Relaxed structures: KNaZnO2

Films of KNaZnO2 with (001) faces were cut to different thicknesses. Each has the bulk's composition, and bare surfaces. The in-plane lattice was held at the bulk's, and all atoms relaxed.

KNaZnO2 (C2/c), relaxed in r2SCAN+rVV10:
{"group": "C2/c", "cell": {"a": 6.977, "b": 9.528, "c": 5.502, "beta": 126.45}, "sites": [["K", "4e", 0, 0.1274, 0.75], ["Na", "4e", 0, 0.2278, 0.25], ["O", "8f", 0.181, 0.3917, 0.634], ["Zn", "4e", 0, 0.4904, 0.75]]}

The (001) surface of KNaZnO2 (C2/c), 4.4 Å film, relaxed in HSE06:
10
Lattice="5.9792 -0.0191 0 -1.8484 5.6864 0 0 0 16.2412" pbc="T T F"
K 5.27 1.564 6.623
O 4.601 4.099 6.762
Na 2.616 3.313 7.011
Zn -0.02 5.153 7.295
O 2.625 1.124 7.579
O 1.243 4.183 8.663
Zn 3.888 0.154 8.946
Na 1.252 1.994 9.23
O 5.246 1.19 9.479
K 4.578 3.724 9.618

The (001) surface of KNaZnO2 (C2/c), 4.4 Å film, relaxed in PBEsol:
10
Lattice="5.9472 0 0 -1.8204 5.6618 0 0 0 16.2412" pbc="T T F"
K 5.219 1.575 6.653
O 4.59 4.091 6.811
Na 2.572 3.343 6.995
Zn -0.035 5.182 7.287
O 2.637 1.132 7.542
O 1.228 4.17 8.699
Zn 3.899 0.12 8.955
Na 1.293 1.959 9.246
O 5.222 1.211 9.431
K 4.593 3.727 9.588

The (001) surface of KNaZnO2 (C2/c), 4.4 Å film, relaxed in r2SCAN:
10
Lattice="5.9407 -0.0081 0 -1.8261 5.6531 0 0 0 16.2412" pbc="T T F"
K 5.245 1.561 6.647
O 4.558 4.107 6.79
Na 2.564 3.319 6.983
Zn -0.034 5.165 7.292
O 2.634 1.133 7.567
O 1.22 4.153 8.674
Zn 3.887 0.121 8.949
Na 1.289 1.967 9.258
O 5.236 1.171 9.451
K 4.549 3.717 9.594

The (001) surface of KNaZnO2 (C2/c), 4.4 Å film, relaxed in r2SCAN+rVV10:
10
Lattice="5.9045 0.0132 0 -1.7948 5.6251 0 0 0 16.2412" pbc="T T F"
K 5.229 1.571 6.656
O 4.53 4.118 6.797
Na 2.545 3.317 6.972
Zn -0.021 5.147 7.299
O 2.625 1.14 7.56
O 1.223 4.14 8.681
Zn 3.869 0.133 8.943
Na 1.304 1.963 9.269
O 5.223 1.175 9.444
K 4.524 3.722 9.585

The (001) surface of KNaZnO2 (C2/c), 6.7 Å film, relaxed in HSE06:
15
Lattice="5.9792 -0.0191 0 -1.8484 5.6864 0 0 0 18.4598" pbc="T T F"
O -1.171 3.94 6.643
K 5.323 1.302 6.706
Na 2.735 3.189 6.854
Zn 0.224 4.952 7.213
O 2.537 1.078 7.549
O 1.513 4.219 8.576
Zn 3.463 0.385 9.23
Na 1.158 2.066 9.23
K 4.168 4.211 9.23
O 5.196 1.05 9.884
O 2.52 1.055 10.911
Zn 4.104 2.052 11.247
Na 0.571 0.22 11.606
O 4.64 3.69 11.817
K 1.311 4.021 11.754

The (001) surface of KNaZnO2 (C2/c), 6.7 Å film, relaxed in PBEsol:
15
Lattice="5.9472 0 0 -1.8204 5.6618 0 0 0 18.4598" pbc="T T F"
O -1.139 3.903 6.667
K 5.274 1.306 6.758
Na 2.707 3.21 6.833
Zn 0.223 4.954 7.218
O 2.554 1.084 7.541
O 1.521 4.203 8.592
Zn 3.459 0.386 9.23
Na 1.167 2.056 9.23
K 4.17 4.202 9.23
O 5.179 1.062 9.868
O 2.517 1.033 10.919
Zn 4.067 2.068 11.242
Na 0.54 0.237 11.627
K 1.318 4.037 11.702
O 4.65 3.687 11.793

The (001) surface of KNaZnO2 (C2/c), 6.7 Å film, relaxed in r2SCAN:
15
Lattice="5.9407 -0.0081 0 -1.8261 5.6531 0 0 0 18.4598" pbc="T T F"
O -1.157 3.918 6.645
K 5.298 1.28 6.739
Na 2.703 3.194 6.835
Zn 0.224 4.94 7.208
O 2.529 1.086 7.551
O 1.505 4.195 8.586
Zn 3.447 0.386 9.23
Na 1.16 2.053 9.23
K 4.176 4.177 9.23
O 5.167 1.06 9.874
O 2.499 1.045 10.909
Zn 4.065 2.051 11.252
Na 0.545 0.234 11.625
K 1.336 4.003 11.721
O 4.615 3.679 11.815

The (001) surface of KNaZnO2 (C2/c), 6.7 Å film, relaxed in r2SCAN+rVV10:
15
Lattice="5.9045 0.0132 0 -1.7948 5.6251 0 0 0 18.4598" pbc="T T F"
O -1.138 3.894 6.652
K 5.282 1.278 6.761
Na 2.691 3.192 6.835
Zn 0.239 4.92 7.213
O 2.505 1.093 7.551
O 1.509 4.182 8.6
Zn 3.42 0.402 9.23
Na 1.153 2.055 9.23
K 4.173 4.17 9.23
O 5.141 1.077 9.86
O 2.482 1.061 10.909
Zn 4.05 2.061 11.247
Na 0.541 0.242 11.625
K 1.361 3.987 11.698
O 4.605 3.685 11.808

The (001) surface of KNaZnO2 (C2/c), 8.9 Å film, relaxed in r2SCAN+rVV10:
20
Lattice="5.9045 0.0132 0 -1.7948 5.6251 0 0 0 20.6784" pbc="T T F"
O -1.21 3.932 6.719
K 5.213 1.281 6.756
Na 2.613 3.265 6.816
Zn 0.159 4.975 7.262
O 2.488 1.147 7.508
O 1.457 4.235 8.615
Zn 3.4 0.491 9.2
Na 1.126 2.054 9.168
K 4.139 3.895 9.307
O 5.121 1.15 9.806
O 2.447 1.145 10.872
K 1.634 4.025 11.371
Na 0.537 0.228 11.511
Zn 4.167 1.803 11.478
O 4.316 3.685 12.063
O 5.08 1.148 13.171
Zn -0.291 2.932 13.416
K 2.355 1.014 13.922
Na 3.159 4.655 13.862
O 1.078 3.975 13.96
